Relaxed structures: In2Al2SbAs2P

In In2Al2SbAs2P, every Al atom was replaced by B, Ga or Au. Each began in the structure of In2Al2SbAs2P, and the atoms and the lattice relaxed within its symmetry.

In2Ga2SbAs2P (Pmm2), relaxed in PBE (VASP):
{"group": "Pmm2", "cell": {"a": 4.252, "b": 8.513, "c": 6.041}, "sites": [["As", "2g", 0, 0.2399, 0.769], ["Ga", "1a", 0, 0, 0.0179], ["Ga", "1b", 0, 0.5, 0.973], ["In", "2h", 0.5, 0.2309, 0.5039], ["P", "1c", 0.5, 0, 0.23], ["Sb", "1d", 0.5, 0.5, 0.2332]]}

In2Ga2SbAs2P (Pmm2), held on the lattice of In2Al2SbAs2P, relaxed in PBE (VASP):
{"group": "Pmm2", "cell": {"a": 4.25, "b": 8.502, "c": 6.0}, "sites": [["As", "2g", 0, 0.2399, 0.7691], ["Ga", "1a", 0, 0, 0.018], ["Ga", "1b", 0, 0.5, 0.9729], ["In", "2h", 0.5, 0.2308, 0.504], ["P", "1c", 0.5, 0, 0.2295], ["Sb", "1d", 0.5, 0.5, 0.2333]]}
